Tetragonal Ru2AuGa from first principles

This crystal was modelled from Re2AgAl (P4/mmm; itself made from MnZn by substitution) by replacing Al by Ga, then replacing Ag by Au, then replacing Re by Ru.

GPAW relaxed the cell in PBEsol, with GPAW's PBE PAW data sets, plane waves to 550 eV, Gaussian smearing of 0.1 eV. A copy was also relaxed with LAK (VASP) and revPBE (VASP).

Computing times, on virtual CPUs of a shared server
Method | k-points | One run
PBEsol (GPAW) | 12×12×5 | 1.8 min on 2 CPUs
revPBE (VASP) | 12×12×5 | not given
LAK (VASP) | 12×12×5 | not given
One run is the wall time to compute the 4-atom cell from scratch, at fixed geometry with those k-points, plus any analysis of its bands, orbitals and charges, which differs between methods.

A machine-learned potential finds that this structure, once disturbed, distorts and gains at least 9 meV per atom. The Fermi velocity is from interpolated bands, which at times puts it 10 to 20% too low. The density of states is a broadened average over interpolated bands, and can be 20% or more from the value at the Fermi level itself.

The crystal is tetragonal (P4/mmm). Its primitive cell in extended XYZ format, in Å:
4
Lattice="2.9961 0 0 0 2.9961 0 0 0 6.4301" pbc="T T T"
Ga 1.498 1.498 3.215
Au 1.498 1.498 0
Ru 0 0 4.638
Ru 0 0 1.793

Property | PBEsol | LAK | revPBE
Formation energy (eV/atom) | 0.125 | 0.112 | 0.145
Volume per atom (Å³) | 14.43 | 15.40 | 15.15
Density of states at E_F (states/eV per atom) | 1.21 | 1.26 | 1.31
Mean Fermi velocity (10⁵ m/s) | 3.3 | 3.2 | 3.1

It has no band gap in PBEsol, and the states at the Fermi level are mainly Ru d. The machine-learned potential MACE-MPA-0 has no result, as it relaxes the parent to another structure.

In PBEsol it is unstable against its elements.